Computed properties of Pd4SeS7 (R3)

Pd4SeS7 was modelled from PdSe2 (Pbca) by replacing 87.5% of the Se by S in an ordered pattern.

How was it computed?
We optimised the atoms and lattice with plane-wave PBE in VASP, keeping the symmetry. For comparison we relaxed it with the machine-learned potential PET-OMat-S.

Computing times, on virtual CPUs of a shared server
Method | k-points | One run
PBE (VASP) | 5×5×5 | 2 min on 1 CPU
r2SCAN (VASP) | 5×5×5 | 4.5 min on 1 CPU
PET-OMat-S | n/a | under 1 s on 1 CPU
One run is the wall time to compute the 12-atom cell from scratch, at fixed geometry with those k-points, plus any analysis of its bands, orbitals and charges, which differs between methods.

The density of states is a broadened average over interpolated bands, and can be 20% or more from the value at the Fermi level itself. The formation energy's elemental references include the S8 molecule. The k-mesh alone can make changes of about 3% in the density of states, so its trend here is hardly resolved.

Where are the atoms?
{"space_group": "R3 (No. 146, hexagonal axes)", "abc_angstrom": [8.47, 8.47, 10.418], "angles": [90, 90, 120], "sites": [["S", "3a", 0, 0, 0.6069], ["S", "9b", 0.268, 0.2316, 0.1332], ["S", "9b", 0.3998, 0.1013, 0.2003], ["Se", "3a", 0, 0, 0.392], ["Pd", "9b", 0.17, 0.3396, 0.3331], ["Pd", "3a", 0, 0, 0.001]]}

What does the calculation predict?
Property | PBE | PET-OMat-S
Formation energy (eV/atom) | −0.200 | −0.226
Volume per atom (Å³) | 17.98 | 17.96
Density of states within 0.4 eV of E_F (states/eV per atom) | 0.56 | n/a

It has no band gap in PBE, and the states at the Fermi level are mainly Pd d and S p.

What is known of its stability?
At 0 K, PET-OMat-S finds almost no stiffness against one strain.